Relaxed structures: MgAgAl4

In MgAgAl4, every Ag atom was replaced by Cu or Au. Each began in the structure of MgAgAl4, and the atoms and the lattice relaxed within its symmetry.

MgAgAl4 (C2/m), relaxed in WC (GPAW):
{"group": "C2/m", "cell": {"a": 4.989, "b": 8.682, "c": 5.048, "beta": 109.57}, "sites": [["Ag", "2d", 0, 0.5, 0.5], ["Al", "4g", 0, 0.333, 0], ["Al", "4h", 0, 0.1732, 0.5], ["Mg", "2a", 0, 0, 0]]}

MgAgAl4 (C2/m), relaxed in HISS+SOC (our DFT code):
{"group": "C2/m", "cell": {"a": 5.083, "b": 8.787, "c": 4.935, "beta": 109.4}, "sites": [["Ag", "2d", 0, 0.5, 0.5], ["Al", "4g", 0, 0.332, 0], ["Al", "4h", 0, 0.1756, 0.5], ["Mg", "2a", 0, 0, 0]]}

MgCuAl4 (C2/m), relaxed in PBEsol (our DFT code):
{"group": "C2/m", "cell": {"a": 4.993, "b": 8.393, "c": 4.879, "beta": 109.77}, "sites": [["Al", "4g", 0, 0.3383, 0], ["Al", "4h", 0, 0.1767, 0.5], ["Cu", "2d", 0, 0.5, 0.5], ["Mg", "2a", 0, 0, 0]]}

MgCuAl4 (C2/m), relaxed in HSE06 (our DFT code):
{"group": "C2/m", "cell": {"a": 5.043, "b": 8.55, "c": 4.846, "beta": 109.57}, "sites": [["Al", "4g", 0, 0.3381, 0], ["Al", "4h", 0, 0.1782, 0.5], ["Cu", "2d", 0, 0.5, 0.5], ["Mg", "2a", 0, 0, 0]]}

MgAuAl4 (C2/m), unstable to distortion according to a learned potential, relaxed in PBEsol (our DFT code):
{"group": "C2/m", "cell": {"a": 5.023, "b": 8.634, "c": 4.963, "beta": 110.19}, "sites": [["Al", "4g", 0, 0.3346, 0], ["Al", "4h", 0, 0.1735, 0.5], ["Au", "2d", 0, 0.5, 0.5], ["Mg", "2a", 0, 0, 0]]}

MgAuAl4 (C2/m), unstable to distortion according to a learned potential, relaxed in WC (GPAW):
{"group": "C2/m", "cell": {"a": 5.045, "b": 8.667, "c": 4.967, "beta": 110.36}, "sites": [["Al", "4g", 0, 0.3345, 0], ["Al", "4h", 0, 0.1736, 0.5], ["Au", "2d", 0, 0.5, 0.5], ["Mg", "2a", 0, 0, 0]]}

MgAuAl4 (C2/m), unstable to distortion according to a learned potential, relaxed in HSE06 (our DFT code):
{"group": "C2/m", "cell": {"a": 5.072, "b": 8.762, "c": 4.902, "beta": 109.79}, "sites": [["Al", "4g", 0, 0.3341, 0], ["Al", "4h", 0, 0.1753, 0.5], ["Au", "2d", 0, 0.5, 0.5], ["Mg", "2a", 0, 0, 0]]}

MgAuAl4 (C2/m), unstable to distortion according to a learned potential, relaxed in HISS+SOC (our DFT code):
{"group": "C2/m", "cell": {"a": 5.044, "b": 8.699, "c": 4.892, "beta": 109.5}, "sites": [["Al", "4g", 0, 0.3337, 0], ["Al", "4h", 0, 0.1752, 0.5], ["Au", "2d", 0, 0.5, 0.5], ["Mg", "2a", 0, 0, 0]]}

MgCuAl4 (C2/m), held on the lattice of MgAgAl4, relaxed in r2SCAN (our DFT code):
{"group": "C2/m", "cell": {"a": 4.987, "b": 8.678, "c": 5.036, "beta": 109.65}, "sites": [["Al", "4g", 0, 0.3369, 0], ["Al", "4h", 0, 0.1763, 0.5], ["Cu", "2d", 0, 0.5, 0.5], ["Mg", "2a", 0, 0, 0]]}

MgCuAl4 (C2/m), held on the lattice of MgAgAl4, relaxed in PBEsol (our DFT code):
{"group": "C2/m", "cell": {"a": 4.98, "b": 8.664, "c": 5.04, "beta": 109.58}, "sites": [["Al", "4g", 0, 0.3375, 0], ["Al", "4h", 0, 0.1752, 0.5], ["Cu", "2d", 0, 0.5, 0.5], ["Mg", "2a", 0, 0, 0]]}

MgCuAl4 (C2/m), held on the lattice of MgAgAl4, relaxed in HSE06 (our DFT code):
{"group": "C2/m", "cell": {"a": 5.093, "b": 8.806, "c": 4.947, "beta": 109.42}, "sites": [["Al", "4g", 0, 0.3381, 0], ["Al", "4h", 0, 0.1795, 0.5], ["Cu", "2d", 0, 0.5, 0.5], ["Mg", "2a", 0, 0, 0]]}
